Monoclinic Zr2Ti2Se5S3 from first principles

This crystal was derived from ZrTiSe4 (P2/m) by replacing 37.5% of the Se by S in an ordered pattern.

VASP relaxed the cell in r2SCAN+D3(BJ), with PBE PAW potentials (S, Ti_sv, Se, Zr_sv), a 450 eV cutoff, Gaussian smearing of 0.1 eV. That geometry also served for the hybrid HSE06+D3(BJ) (VASP) and SOGGA11 (VASP). A copy was also relaxed with rev-vdW-DF2 (Quantum ESPRESSO).

Computing times, on virtual CPUs of a shared Intel Xeon server
Method | k-points | One run
r2SCAN+D3(BJ) (VASP) | 5×5×5 | not given
r2SCAN+D3(BJ) (GPAW) | 5×5×5 | 5.3 min on 8 CPUs
rev-vdW-DF2 (Quantum ESPRESSO) | 5×5×5 | not given
SOGGA11 (VASP) | 5×5×5 | not given
HSE06+D3(BJ) (VASP) | 3×3×3 | not given
One run is the wall time to compute the 12-atom cell from scratch, at fixed geometry with those k-points, plus any analysis of its bands, orbitals and charges, which differs between methods.

The formation energy's elemental references include the S8 molecule. SOGGA11 is a GGA of the Minnesota family, which keeps the gradient expansion to second order and was otherwise fitted to molecules. SOGGA11 typically makes a semiconductor's gap 1.0 eV too narrow.

The crystal is monoclinic (Cm). Its primitive cell in extended XYZ format, in Å:
12
Lattice="0.0274 3.6241 5.9986 0.0274 -3.6241 5.9986 6.2762 -3.6241 0.053" pbc="T T T"
Ti 3.19 -1.812 6.01
Ti 3.124 1.812 6.036
Se 2.182 -3.62 7.557
Se 2.182 -0.004 7.557
Se 4.137 0.011 4.484
Se 4.137 -3.635 4.484
Se 5.189 -5.436 7.611
S 1.183 1.812 4.59
S 1.157 -1.812 4.586
S 5.156 -1.812 7.413
Zr 0.063 -0.004 11.958
Zr 0.036 0.004 5.96

Its r2SCAN+D3(BJ) energy of mixing from ZrTiSe4 and ZrTiS4 in the P2/m structure is −4 meV/atom.

Band gap (eV): r2SCAN+D3(BJ) gives 0.30, HSE06+D3(BJ) gives 0.72, rev-vdW-DF2 gives 0.04, SOGGA11 gives 0.12
Formation energy (eV/atom): r2SCAN+D3(BJ) gives −1.531, rev-vdW-DF2 gives −1.373
Volume per atom (Å³): r2SCAN+D3(BJ) gives 22.74, rev-vdW-DF2 gives 22.54

In r2SCAN+D3(BJ) the gap is nearly direct in this ordered cell; the valence edge is mainly Se p and S p; the conduction edge is mainly Ti d.